Computed properties of Nb4InC2Te (P-6m2)

This crystal was modelled from Nb4InC2Se (P-6m2) by replacing Se by Te.

How was it computed?
Structure relaxed by r2SCAN in our DFT code. Relaxed separately: PBEsol (our DFT code).

Computing times, on virtual CPUs of a shared AMD EPYC server
Method | k-points | One run
r2SCAN (our DFT code) | 14×14×3 | 63 s on 1 CPU
PBEsol (our DFT code) | 14×14×3 | 44 s on 1 CPU
r2SCAN-L (VASP) | 14×14×3 | not given
rSCAN (VASP) | 14×14×3 | not given
HSE06 (our DFT code) | 11×11×3 | 50 s on 6 CPUs
One run is the wall time to compute the 8-atom cell from scratch, at fixed geometry with those k-points, plus any analysis of its bands, orbitals and charges, which differs between methods.

The formation energy's elemental references include diamond-cubic C. The resistivity is only the part that phonons cause in a perfect, ordered crystal, by the Boltzmann equation with harmonic phonons and no thermal expansion. In tests, half of 74 compounds measured 1.1 to 2 times r2SCAN's value, or 1.2 to 2.1 times PBEsol's, in part from their defects. A quarter measured more, carbides often several times as much, and a few about a third less than was computed. With a mean free path under about 3 nm a real metal's resistivity begins to saturate. That is left out, and may be why PBEsol puts titanium's and vanadium's about 25% high. Vanadium's is 60% high in r2SCAN, which makes its coupling too strong. The mean over directions is the inverse of the mean conductivity, and is near a polycrystal's value.

Where are the atoms?
The crystal is hexagonal (P-6m2). Its primitive cell in POSCAR format:
Nb4InC2Te
1.0
3.2999 0 0
-1.65 2.8578 0
0 0 13.6011
C Te Nb In
2 1 4 1
Direct
0.6667 0.3333 0.2563
0.6667 0.3333 0.7437
0.3333 0.6667 0.5
0 0 0.3403
0 0 0.6597
0.3333 0.6667 0.1741
0.3333 0.6667 0.8259
0 0 0

What is known of its stability?
At 0 K, r2SCAN finds no imaginary vibration in a supercell of 400 atoms.

What does the calculation predict?
Formation energy (eV/atom): r2SCAN gives −0.489, PBEsol gives −0.481
Volume per atom (Å³): r2SCAN gives 16.03, PBEsol gives 15.60
Resistivity from phonons at 300 K (mean over directions), in μΩ cm: r2SCAN gives 49.3, PBEsol gives 39.5
Bulk modulus (GPa): PBEsol gives 175

It has no band gap in r2SCAN, and the states at the Fermi level are mainly Nb d. It has none in HSE06 either.